Relaxed structures: GaAs

In GaAs, one Ga atom in 24 was replaced by Ge, Sn or Pb. All runs used one cell of 48 atoms, in which the atoms and the lattice relaxed.

GaAs (P63mc), relaxed in LDA:
{"group": "P6_3mc", "cell": {"a": 3.946, "c": 6.51}, "sites": [["As", "2b", "1/3", "2/3", 0.3747], ["Ga", "2b", "1/3", "2/3", 0.0008]]}

Ge substituting for Ga in GaAs (P63mc), 1 in 24, relaxed in LDA:
{"group": "R3", "cell": {"a": 13.723, "c": 19.543}, "sites": [["As", "3a", 0, 0, 0.0417], ["As", "3a", 0, 0, 0.3749], ["As", "3a", 0, 0, 0.7066], ["As", "9b", 0.0001, 0.8332, 0.5418], ["As", "9b", 0.0002, 0.3341, 0.8752], ["As", "9b", 0.0005, 0.5002, 0.0415], ["As", "9b", 0.164, 0.6668, 0.5422], ["As", "9b", 0.1664, 0.3336, 0.7082], ["As", "9b", 0.1665, 0.6669, 0.875], ["As", "9b", 0.1667, 0.8332, 0.0417], ["Ga", "3a", 0, 0, 0.1668], ["Ga", "3a", 0, 0, 0.4999], ["Ga", "9b", 0.0001, 0.5006, 0.8331], ["Ga", "9b", 0.0003, 0.8335, 0.0007], ["Ga", "9b", 0.0004, 0.3335, 0], ["Ga", "9b", 0.0014, 0.4994, 0.166], ["Ga", "9b", 0.165, 0.6667, 0.3331], ["Ga", "9b", 0.1662, 0.3344, 0.8326], ["Ga", "9b", 0.1666, 0.1664, 0.3331], ["Ge", "3a", 0, 0, 0.8336]]}

Sn substituting for Ga in GaAs (P63mc), 1 in 24, relaxed in LDA:
{"group": "R3", "cell": {"a": 13.774, "c": 19.559}, "sites": [["As", "3a", 0, 0, 0.2074], ["As", "3a", 0, 0, 0.5416], ["As", "3a", 0, 0, 0.8677], ["As", "9b", 0.0003, 0.4995, 0.542], ["As", "9b", 0.0006, 0.3337, 0.375], ["As", "9b", 0.0007, 0.5003, 0.2076], ["As", "9b", 0.0009, 0.8343, 0.3749], ["As", "9b", 0.1544, 0.6668, 0.711], ["As", "9b", 0.1669, 0.3343, 0.2085], ["As", "9b", 0.167, 0.6675, 0.3745], ["Ga", "3a", 0, 0, 0.333], ["Ga", "3a", 0, 0, 0.6669], ["Ga", "9b", 0, 0.8301, 0.8322], ["Ga", "9b", 0.0001, 0.5003, 0.9999], ["Ga", "9b", 0.0002, 0.3334, 0.1667], ["Ga", "9b", 0.0003, 0.832, 0.169], ["Ga", "9b", 0.0039, 0.5008, 0.3321], ["Ga", "9b", 0.1664, 0.1662, 0.4996], ["Ga", "9b", 0.1673, 0.3374, 0.9997], ["Sn", "3a", 0, 0, 0.0013]]}

Pb substituting for Ga in GaAs (P63mc), 1 in 24, relaxed in LDA:
{"group": "R3", "cell": {"a": 13.778, "c": 19.632}, "sites": [["As", "3a", 0, 0, 0.0404], ["As", "3a", 0, 0, 0.3751], ["As", "3a", 0, 0, 0.6972], ["As", "9b", 0.0002, 0.3339, 0.2087], ["As", "9b", 0.0002, 0.5, 0.0408], ["As", "9b", 0.0012, 0.4999, 0.3762], ["As", "9b", 0.0018, 0.8357, 0.2081], ["As", "9b", 0.1494, 0.6672, 0.5463], ["As", "9b", 0.1667, 0.3346, 0.0421], ["As", "9b", 0.167, 0.1655, 0.5404], ["Ga", "3a", 0, 0, 0.1657], ["Ga", "3a", 0, 0, 0.5], ["Ga", "9b", 0.0001, 0.834, 0.3329], ["Ga", "9b", 0.0001, 0.8305, 0.6644], ["Ga", "9b", 0.0002, 0.4997, 0.8329], ["Ga", "9b", 0.0004, 0.3335, 0.6665], ["Ga", "9b", 0.0046, 0.5015, 0.165], ["Ga", "9b", 0.1644, 0.6669, 0.6697], ["Ga", "9b", 0.1681, 0.3379, 0.8336], ["Pb", "3a", 0, 0, 0.8345]]}
